Crystal record: Hf4Si3GeO16 (P-43m)

This crystal was modelled from SnSiO4 (F-43m; itself made from SiO2 by substitution) by replacing Sn by Hf, then replacing 25% of the Si by Ge in an ordered pattern.

The geometry is from PBE (VASP, 520 eV cutoff) under symmetry constraints. Single-point runs followed with the hybrid r2SCAN0 (VASP). Values from the machine-learned potential MACE-MPA-0+D3(BJ) follow a separate relaxation.

Computing times, on virtual CPUs of a shared server
Method | k-points | One run
PBE (VASP) | 3×3×3 | 7.1 min on 1 CPU
r2SCAN0 (VASP) | 1×1×1 | 3.2 min on 1 CPU
MACE-MPA-0+D3(BJ) | n/a | 1.1 s on 1 CPU
One run is the wall time to compute the 24-atom cell from scratch, at fixed geometry with those k-points, plus any analysis of its bands, orbitals and charges, which differs between methods.

The crystal is cubic, P-43m (No. 215), with a = 8.310 Å. Its sites are O 12i (0.115, 0.387, 0.387), 4e (0.121, 0.121, 0.121); Ge 1a (0, 0, 0); Si 3c (0, 1/2, 1/2); Hf 4e (0.255, 0.255, 0.255). Hf has 4 O at 1.92 to 1.94 Å; Si has 4 O at 1.64 Å; Ge has 4 O at 1.74 Å.

Property | Method and value
Band gap (eV) | PBE gives 4.59, r2SCAN0 gives 7.31
Formation energy (eV/atom) | PBE gives −2.939, MACE-MPA-0+D3(BJ) gives −3.001
Volume per atom (Å³) | PBE gives 23.91, MACE-MPA-0+D3(BJ) gives 23.77
Bulk modulus (GPa) | MACE-MPA-0+D3(BJ) gives 105
Harmonic-mean electron mass (m_e) | PBE gives 0.690

In PBE the gap is nearly direct in this ordered cell; the valence edge is mainly O p; the conduction edge is mainly O s and Hf s.

At 0 K, MACE-MPA-0+D3(BJ) finds it unstable, with imaginary vibration at the zone centre (down to 53i cm⁻¹).